BaNbP2O8 (C2/m)

The starting structure is a calculated one, made by putting other elements into a structure from the Materials Project or the Crystallography Open Database and relaxing it with the learned potential PET-OMat.

How was it computed?
We optimised the atoms and lattice with plane-wave r2SCAN in our DFT code, keeping the symmetry. For comparison we relaxed it with the hybrid HSE06 (our DFT code) and PBEsol (our DFT code).

Computing times, on virtual CPUs of a shared AMD EPYC server
Method | k-points | One run
r2SCAN (our DFT code) | 8×8×5 | 2 min on 1 CPU
PBEsol (our DFT code) | 8×8×5 | 71 s on 1 CPU
OFR2 (VASP) | 8×8×5 | not given
r2SCAN+rVV10 (our DFT code) | 8×8×5 | 68 s on 1 CPU
HSE06 (our DFT code) | 8×8×5 | 70 s on 8 CPUs
PBEsol+DMFT (w2dynamics) | 8×8×4 | not given
One run is the wall time to compute the 12-atom cell from scratch, at fixed geometry with those k-points, plus any analysis of its bands, orbitals and charges, which differs between methods. DMFT's k-points and times are for primitive cells, which can have fewer atoms, and one run covers its bands and all the iterations of its loop.

The formation energy's elemental references include orthorhombic P. HSE06 tends to make a metal's bands too wide and its moments too large, so a GGA is often nearer to measurement. The density of states is a broadened average over interpolated bands, and can be 20% or more from the value at the Fermi level itself. The k-mesh alone can make changes of about 3% in the density of states, so its trend here is hardly resolved. A review of the runs doubts the band gap and density of states from PBEsol (our DFT code), r2SCAN (our DFT code), OFR2 (VASP), r2SCAN+rVV10 (our DFT code) and HSE06 (our DFT code), as a missing or small moment may come from starting with too little spin, or none.

Where are the atoms?
The crystal is monoclinic (C2/m). Its primitive cell in extended XYZ format, in Å:
12
Lattice="4.209 -2.6599 -0.0259 4.209 2.6599 -0.0259 -0.599 0 7.8357" pbc="T T T"
O 1.574 0 4.484
O 6.245 0 3.3
O 2.084 0 6.993
O 5.735 0 0.791
O 4.304 -1.268 2.399
O 3.515 1.268 5.385
O 3.515 -1.268 5.385
O 4.304 1.268 2.399
P 2.654 0 5.595
P 5.165 0 2.188
Nb -0.299 0 3.918
Ba 0 0 0

What does the calculation predict?
Property | Method and value
Formation energy (eV/atom) | r2SCAN gives −2.771, HSE06 gives −2.664, PBEsol gives −2.621
Volume per atom (Å³) | r2SCAN gives 14.61, HSE06 gives 14.78, PBEsol gives 14.44
Bulk modulus (GPa) | HSE06 gives 66, PBEsol gives 60
Density of states within 0.4 eV of E_F (states/eV per atom) | r2SCAN gives 0.43, HSE06 gives 0.17, PBEsol gives 0.51

It has no band gap in r2SCAN, and the states at the Fermi level are mainly Nb d. It has none in HSE06 either. Dynamical mean-field theory (PBEsol+DMFT in w2dynamics; U = 3.1 eV and J = 0.48 eV on Nb d; a static U of 8 eV on O p and 2 eV on P p) describes the paramagnet at 600 K. Such results depend on U and J, and a gap is typically 0.6 eV off. The paramagnet is an insulator, whose states are 85% Nb d just below the gap and 83% just above. It has a gap of about 0.6 eV and unscreened d moments of up to 0.9 μB.

What is known of its stability?
At 0 K, r2SCAN finds no imaginary vibration at the zone centre, though the machine-learned potential MACE-MPA-0 finds a vibration that is very soft or unstable.